Cubic SmNi4As12 from first principles

The starting structure is that of EuFe4P12 (Im-3), with Eu replaced by Sm, Fe replaced by Ni, and P replaced by As.

VASP relaxed the atoms and the lattice in PBE, with PBE PAW potentials (Ni_pv, As, Sm_3), a 520 eV cutoff, Gaussian smearing of 0.1 eV and 5×5×5 k-points along the computed cell's own vectors. The spins are collinear and spin–orbit coupling is left out, so no moment has an orbital part. An atom's moment is the part within a sphere round it, so the atoms' moments needn't add up to the cell's.

Computing times, on virtual CPUs of a shared Intel Xeon server
Method | k-points | Work | Runs | Total CPU time
PBE (VASP) | 5×5×5 | 1 cell of 17 atoms, relaxed | 4 | 93 min
A total includes any relaxation, mostly from another method's geometry, and further runs for band edges, spin states, other properties or references, whose cells and meshes can differ.

The 4f electrons of Sm are frozen in the core, as in Sm³⁺, so no computed moment includes theirs. By Hund's rules the free ion has 0.71 μB, from spin and orbit together, and a crystal's field can lower that. The PBE formation energy is against the pure elements, each relaxed by the same method, and has no fitted corrections. In a test on known compounds, such values lay typically 0.05 eV per atom from measured enthalpies, and over 0.18 in one case of ten. It doesn't show whether the crystal is stable against other compounds.

The crystal is cubic, Im-3 (No. 204), with a = 8.502 Å. These and the sites are of the conventional cell, and the computed one has 17 atoms.

Element | Site | Position | Spin moment in PBE, without the 4f electrons of Sm (μB)
Ni | 8c | 1/4, 1/4, 1/4 | 0.00
As | 24g | 0, 0.1521, 0.3426 | 0.00
Sm | 2a | 0, 0, 0 | 0.00

Property | Method and value
Net spin moment of the 17-atom cell, without the 4f electrons of Sm | PBE gives 0.00 μB
Formation energy | PBE gives −0.277 eV/atom
Volume | PBE gives 18.08 Å³ per atom

In PBE the state given has no atom with a moment of 0.1 μB or more, and no gap or one of under 0.1 eV. Its spins started with sizes of 1.5 μB on Ni. The crystal was first relaxed from a start with parallel spins, and two other patterns of signs were then tried at that geometry. Both ended with much the same moments as the first. An order that wasn't tried may lie lower. The relaxation kept the symmetry of the atoms and their starting spins. Any distortions of under 0.02 Å were then averaged out.